Relaxed structures: Sb4Se3Te3

Shear strain was applied to Sb4Se3Te3 between [010] and [100]. The strain is the decrease of the right angle between them, in hundredths of a radian. Indices refer to the conventional cell of the ordered crystal (C2/m). On the hexagonal axes of the simpler crystal in which Se and Te aren't told apart, [010] is of the type <11-20>. Only the atoms relaxed in the strained cells.

Sb4Se3Te3 (C2/m), +1.5% shear strain between [010] and [100], relaxed in rev-vdW-DF2 (VASP):
{"group": "P-1", "cell": {"a": 4.189, "b": 7.258, "c": 10.092, "alpha": 96.48, "beta": 101.12, "gamma": 90.1}, "sites": [["Sb", "2i", 0.0953, 0.7094, 0.2015], ["Sb", "2i", 0.4079, 0.8172, 0.8094], ["Se", "1a", 0, 0, 0], ["Se", "2i", 0.3307, 0.1064, 0.6421], ["Te", "1e", 0.5, 0.5, 0], ["Te", "2i", 0.1764, 0.385, 0.3677]]}

Sb4Se3Te3 (C2/m), +3% shear strain between [010] and [100], relaxed in rev-vdW-DF2 (VASP):
{"group": "P-1", "cell": {"a": 4.189, "b": 7.258, "c": 10.062, "alpha": 96.48, "beta": 100.29, "gamma": 90.2}, "sites": [["Sb", "2i", 0.09, 0.7089, 0.2013], ["Sb", "2i", 0.4116, 0.8177, 0.8097], ["Se", "1a", 0, 0, 0], ["Se", "2i", 0.3407, 0.1069, 0.6424], ["Te", "1e", 0.5, 0.5, 0], ["Te", "2i", 0.1686, 0.3843, 0.3673]]}

Sb4Se3Te3 (C2/m), +4.5% shear strain between [010] and [100], relaxed in rev-vdW-DF2 (VASP):
{"group": "P-1", "cell": {"a": 4.19, "b": 7.258, "c": 10.033, "alpha": 96.48, "beta": 99.46, "gamma": 90.3}, "sites": [["Sb", "2i", 0.0842, 0.7082, 0.2012], ["Sb", "2i", 0.4156, 0.8185, 0.8102], ["Se", "1a", 0, 0, 0], ["Se", "2i", 0.3508, 0.1076, 0.6427], ["Te", "1e", 0.5, 0.5, 0], ["Te", "2i", 0.16, 0.3833, 0.3668]]}
